Crystal record: HfV3C3Si (R3m)

HfV3C3Si was built from ZrTa3C3Si (R3m; itself made from TaC by substitution) by replacing Zr by Hf, then replacing Ta by V.

The geometry is from r2SCAN (our DFT code, 500 eV cutoff) under symmetry constraints. Values from the hybrid HSE06 (our DFT code) and the machine-learned potential MACE-MPA-0 follow a separate relaxation.

Computing times, on virtual CPUs of a shared AMD EPYC server
Method | k-points | One run
r2SCAN (our DFT code) | 14×14×14 | 2.8 min on 1 CPU
r2SCAN (VASP) | 14×14×14 | not given
mBEEF (VASP) | 14×14×14 | not given
r2SCAN+SOC (our DFT code) | 14×14×14 | 2.2 min on 4 CPUs
HSE06 (our DFT code) | 11×11×11 | 51 s on 16 CPUs
MACE-MPA-0 | n/a | under 1 s on 1 CPU
One run is the wall time to compute the 8-atom cell from scratch, at fixed geometry with those k-points, plus any analysis of its bands, orbitals and charges, which differs between methods.

A machine-learned potential finds that this structure, once disturbed, distorts and gains at least 6 meV per atom. The formation energy's elemental references include diamond-cubic C. HSE06 tends to make a metal's bands too wide and its moments too large, so a GGA is often nearer to measurement. The density of states is a broadened average over interpolated bands, and can be 20% or more from the value at the Fermi level itself.

Trigonal, R3m (No. 160, hexagonal axes), with a = 3.015 Å, c = 34.082 Å
C 3a (0, 0, 0.6174), 3a (0, 0, 0.8806), 3a (0, 0, 0.1297)
Si 3a (0, 0, 0.3736)
Hf 3a (0, 0, 0.5060)
V 3a (0, 0, 0.9795), 3a (0, 0, 0.2479), 3a (0, 0, 0.7655)

At 0 K, MACE-MPA-0 finds it unstable, with imaginary vibration in a supercell of 32 atoms (down to 136i cm⁻¹).

Property | r2SCAN | HSE06 | MACE-MPA-0
Formation energy (eV/atom) | −0.613 | −0.598 | −0.549
Volume per atom (Å³) | 11.18 | 10.98 | 11.27
Bulk modulus (GPa) | n/a | n/a | 199
Density of states at E_F (states/eV per atom) | 0.63 | 0.41 | n/a

It has no band gap in r2SCAN, and the states at the Fermi level are mainly V d. It has none in HSE06 either.